Relaxed structures: RbTbCdTe3

One point defect at a time was put into RbTbCdTe3: Te vacancy (4-fold site); Te vacancy (3-fold site). The perfect cell has 36 atoms. Its lattice was held, and the atoms relaxed.

RbTbCdTe3 (Cmcm), spin-polarized, not the ground state, relaxed in PBEsol:
{"group": "Cmcm", "cell": {"a": 4.458, "b": 16.091, "c": 11.633}, "sites": [["Cd", "4c", 0, 0.4636, 0.75], ["Rb", "4c", 0, 0.2464, 0.25], ["Tb", "4a", 0, 0, 0], ["Te", "4c", 0, 0.0724, 0.75], ["Te", "8f", 0, 0.3713, 0.5484]]}

A neutral Te vacancy (4-fold site) in RbTbCdTe3 (Cmcm), 36-atom cell, spin-polarized, not the ground state, relaxed in PBEsol:
{"group": "Amm2", "cell": {"a": 11.633, "b": 13.374, "c": 16.091}, "sites": [["Cd", "2a", 0, 0, 0.862], ["Cd", "2b", 0.5, 0, 0.7988], ["Cd", "4d", 0, 0.1115, 0.3591], ["Cd", "4e", 0.5, 0.1646, 0.2964], ["Rb", "2a", 0, 0, 0.5925], ["Rb", "2b", 0.5, 0, 0.0837], ["Rb", "4d", 0, 0.1692, 0.0751], ["Rb", "4e", 0.5, 0.1673, 0.5889], ["Tb", "4c", 0.2596, 0, 0.339], ["Tb", "8f", 0.2474, 0.1691, 0.834], ["Te", "2b", 0.5, 0, 0.4099], ["Te", "4c", 0.1986, 0, 0.9603], ["Te", "4c", 0.2979, 0, 0.7065], ["Te", "4d", 0, 0.1827, 0.7669], ["Te", "4e", 0.5, 0.1693, 0.9052], ["Te", "8f", 0.1941, 0.1638, 0.4601], ["Te", "8f", 0.2963, 0.1622, 0.2054]]}
